Computed properties of YbRuO3 (Pnma)

This crystal was derived from YbFeO3 (Pnma) by replacing Fe by Ru.

Structure relaxed by PBEsol in our DFT code. Also run on that structure: BEEF-vdW (VASP). Relaxed separately: the machine-learned potential MACE-MPA-0 and r2SCAN (our DFT code).

Computing times, on virtual CPUs of a shared AMD EPYC server
Method | k-points | One run
PBEsol (our DFT code) | 6×5×7 | 1.9 min on 12 CPUs
BEEF-vdW (VASP) | 6×5×7 | not given
r2SCAN (our DFT code) | 6×5×7 | 82 s on 16 CPUs
HSE06 (our DFT code) | 6×5×7 | 58 min on 16 CPUs
MACE-MPA-0 | n/a | under 1 s on 1 CPU
One run is the wall time to compute the 20-atom cell from scratch, at fixed geometry with those k-points, plus any analysis of its bands, orbitals and charges, which differs between methods.

PBEsol often misses the gap of magnetic compounds like this one. BEEF-vdW: The 4f electrons are frozen in the core as in Yb3+, so there are no 4f levels or moments. BEEF-vdW is a GGA with nonlocal correlation for dispersion forces, fitted with surface chemistry in mind. The density of states is a broadened average over interpolated bands, and can be 20% or more from the value at the Fermi level itself. The spins were started parallel, and another order may lie lower.

The crystal is orthorhombic, Pnma (No. 62), with a = 5.691 Å, b = 7.530 Å, c = 5.154 Å. Its sites are O 4c (0.045, 3/4, 0.126), 8d (0.306, 0.059, 0.181); Ru 4a (0, 0, 0); Yb 4c (0.080, 1/4, 0.469).

At 0 K, MACE-MPA-0 finds no imaginary vibration in a supercell of 80 atoms.

Property | Method and value
Formation energy (eV/atom) | PBEsol gives −2.037, r2SCAN gives −2.264
Spin moment per atom (μB) | PBEsol gives 0.37, r2SCAN gives 0.40, BEEF-vdW gives 0.20
Volume per atom (Å³) | PBEsol gives 11.04, MACE-MPA-0 gives 11.21, r2SCAN gives 11.25
Bulk modulus (GPa) | MACE-MPA-0 gives 197
Density of states within 0.4 eV of E_F (states/eV per atom) | PBEsol gives 1.93, r2SCAN gives 0.59, BEEF-vdW gives 0.52

It has no band gap in PBEsol, and the states at the Fermi level are mainly Yb f and Ru d. In VASP, PBEsol converged to another spin state.